Y4Fe3Rh6Si5 (R-3m)

The starting structure is that of Y4Rh9Si5 (R-3m), with the Rh on one of its sites replaced by Fe.

VASP relaxed the atoms and the lattice in PBE, with PBE PAW potentials (Si, Fe_pv, Y_sv, Rh_pv), a 520 eV cutoff, Gaussian smearing of 0.1 eV and 6×6×6 k-points along the computed cell's own vectors. The spins are collinear and spin–orbit coupling is left out, so no moment has an orbital part. An atom's moment is the part within a sphere round it, so the atoms' moments needn't add up to the cell's. In a test, such moments on V to Ni lay typically 0.2 to 0.4 μB from measured ordered moments.

Computing times, on virtual CPUs of a shared Intel Xeon server
Method | k-points | Work | Runs | Total CPU time
PBE (VASP) | 6×6×6 | 1 cell of 18 atoms, relaxed | 3 | 6.6 h
A total includes any relaxation, mostly from another method's geometry, and further runs for band edges, spin states, other properties or references, whose cells and meshes can differ.

The PBE formation energy is against the pure elements, each relaxed by the same method, and has no fitted corrections. In a test on known compounds, such values lay typically 0.05 eV per atom from measured enthalpies, and over 0.18 in one case of ten. It doesn't show whether the crystal is stable against other compounds.

Property | Method and value
Net spin moment of the 18-atom cell | PBE gives 2.43 μB
Formation energy | PBE gives −0.844 eV/atom
Volume | PBE gives 15.85 Å³ per atom

In PBE the state given has parallel spins, and no gap or one of under 0.1 eV. Its spins started with sizes of 3 μB on Fe. The crystal was first relaxed from a start with parallel spins, and one other pattern of signs was then tried at that geometry. That ended with much the same moments as the first. An order that wasn't tried may lie lower. The relaxation kept the symmetry of the atoms and their starting spins. Any distortions of under 0.02 Å were then averaged out.

The crystal is trigonal (R-3m). Its 18-atom cell in JSON:
{"lattice_angstrom": [[-2.717, 4.7059, 0.0], [2.717, 4.7059, 0.0], [2.717, -1.5686, -11.1555]], "species": ["Si", "Si", "Si", "Si", "Si", "Fe", "Fe", "Fe", "Y", "Y", "Y", "Y", "Rh", "Rh", "Rh", "Rh", "Rh", "Rh"], "fractional": [[0.5627, 0.7186, 0.8441], [0.0, 0.5, 0.5], [0.7705, 0.6148, 0.1557], [0.4373, 0.2814, 0.1559], [0.2295, 0.3852, 0.8443], [0.0, 0.5, 0.0], [0.5, 0.0, 0.0], [0.5, 0.5, 0.0], [0.899, 0.0505, 0.8485], [0.703, 0.1485, 0.5544], [0.297, 0.8515, 0.4456], [0.101, 0.9495, 0.1515], [0.7149, 0.8926, 0.3225], [0.2851, 0.6075, 0.6775], [0.7849, 0.6075, 0.6775], [0.7149, 0.3925, 0.3225], [0.2851, 0.1074, 0.6775], [0.2151, 0.3925, 0.3225]]}

Spin moments in μB, in the same order of atoms:
PBE: −0.02 0.01 −0.02 −0.02 −0.02 0.99 0.99 0.99 −0.13 −0.01 −0.01 −0.13 0.00 0.00 0.00 0.00 0.00 0.00